Relaxed structures: GaAlO3

In GaAlO3, every Ga atom was replaced by Sc, Y, In or Lu. Each began in the structure of GaAlO3, and the atoms and the lattice relaxed within its symmetry.

GaAlO3 (R3m), relaxed in LDA (Quantum ESPRESSO):
{"group": "R3m", "cell": {"a": 3.051, "c": 17.376}, "sites": [["Al", "3a", 0, 0, 0.6937], ["Ga", "3a", 0, 0, 0.1935], ["O", "3a", 0, 0, 0.0275], ["O", "3a", 0, 0, 0.584], ["O", "3a", 0, 0, 0.8043]]}

ScAlO3 (R3m), relaxed in PBEsol (VASP):
{"group": "R3m", "cell": {"a": 3.206, "c": 17.464}, "sites": [["Al", "3a", 0, 0, 0.6932], ["O", "3a", 0, 0, 0.0316], ["O", "3a", 0, 0, 0.5864], ["O", "3a", 0, 0, 0.8021], ["Sc", "3a", 0, 0, 0.1897]]}

ScAlO3 (R3m), relaxed in SCAN (VASP):
{"group": "R3m", "cell": {"a": 3.199, "c": 17.505}, "sites": [["Al", "3a", 0, 0, 0.3066], ["O", "3a", 0, 0, 0.1985], ["O", "3a", 0, 0, 0.4131], ["O", "3a", 0, 0, 0.9692], ["Sc", "3a", 0, 0, 0.8096]]}

ScAlO3 (R3m), relaxed in PBE (CP2K):
{"group": "R3m", "cell": {"a": 3.231, "c": 17.616}, "sites": [["Al", "3a", 0, 0, 0.6931], ["O", "3a", 0, 0, 0.0314], ["O", "3a", 0, 0, 0.5864], ["O", "3a", 0, 0, 0.8021], ["Sc", "3a", 0, 0, 0.1899]]}

YAlO3 (R3m), relaxed in SCAN (VASP):
{"group": "R3m", "cell": {"a": 3.419, "c": 17.377}, "sites": [["Al", "3a", 0, 0, 0.6935], ["O", "3a", 0, 0, 0.0336], ["O", "3a", 0, 0, 0.5894], ["O", "3a", 0, 0, 0.7988], ["Y", "3a", 0, 0, 0.1877]]}

YAlO3 (R3m), relaxed in PBE (CP2K):
{"group": "R3m", "cell": {"a": 3.46, "c": 17.451}, "sites": [["Al", "3a", 0, 0, 0.6934], ["O", "3a", 0, 0, 0.0343], ["O", "3a", 0, 0, 0.5887], ["O", "3a", 0, 0, 0.7993], ["Y", "3a", 0, 0, 0.1873]]}

InAlO3 (R3m), relaxed in SCAN (VASP):
{"group": "R3m", "cell": {"a": 3.234, "c": 17.908}, "sites": [["Al", "3a", 0, 0, 0.6938], ["In", "3a", 0, 0, 0.1931], ["O", "3a", 0, 0, 0.028], ["O", "3a", 0, 0, 0.589], ["O", "3a", 0, 0, 0.7992]]}

InAlO3 (R3m), relaxed in PBE (CP2K):
{"group": "R3m", "cell": {"a": 3.288, "c": 18.156}, "sites": [["Al", "3a", 0, 0, 0.6938], ["In", "3a", 0, 0, 0.193], ["O", "3a", 0, 0, 0.0281], ["O", "3a", 0, 0, 0.5891], ["O", "3a", 0, 0, 0.799]]}

LuAlO3 (R3m), relaxed in PBEsol (VASP):
{"group": "R3m", "cell": {"a": 3.348, "c": 17.491}, "sites": [["Al", "3a", 0, 0, 0.6933], ["Lu", "3a", 0, 0, 0.1883], ["O", "3a", 0, 0, 0.0332], ["O", "3a", 0, 0, 0.5885], ["O", "3a", 0, 0, 0.7996]]}

LuAlO3 (R3m), relaxed in SCAN (VASP):
{"group": "R3m", "cell": {"a": 3.341, "c": 17.477}, "sites": [["Al", "3a", 0, 0, 0.6934], ["Lu", "3a", 0, 0, 0.1885], ["O", "3a", 0, 0, 0.0328], ["O", "3a", 0, 0, 0.589], ["O", "3a", 0, 0, 0.7993]]}

LuAlO3 (R3m), relaxed in PBE (CP2K):
{"group": "R3m", "cell": {"a": 3.384, "c": 17.586}, "sites": [["Al", "3a", 0, 0, 0.3067], ["Lu", "3a", 0, 0, 0.8116], ["O", "3a", 0, 0, 0.2003], ["O", "3a", 0, 0, 0.4115], ["O", "3a", 0, 0, 0.9668]]}

InAlO3 (R3m), held on the lattice of GaAlO3, relaxed in PBEsol (VASP):
{"group": "R3m", "cell": {"a": 3.076, "c": 17.543}, "sites": [["Al", "3a", 0, 0, 0.6939], ["In", "3a", 0, 0, 0.1935], ["O", "3a", 0, 0, 0.0276], ["O", "3a", 0, 0, 0.5903], ["O", "3a", 0, 0, 0.7978]]}

InAlO3 (R3m), held on the lattice of GaAlO3, relaxed in SCAN (VASP):
{"group": "R3m", "cell": {"a": 3.063, "c": 17.492}, "sites": [["Al", "3a", 0, 0, 0.6939], ["In", "3a", 0, 0, 0.1935], ["O", "3a", 0, 0, 0.0276], ["O", "3a", 0, 0, 0.5904], ["O", "3a", 0, 0, 0.7976]]}

InAlO3 (R3m), held on the lattice of GaAlO3, relaxed in PBE (CP2K):
{"group": "R3m", "cell": {"a": 3.107, "c": 17.747}, "sites": [["Al", "3a", 0, 0, 0.3061], ["In", "3a", 0, 0, 0.8065], ["O", "3a", 0, 0, 0.2026], ["O", "3a", 0, 0, 0.4093], ["O", "3a", 0, 0, 0.9724]]}
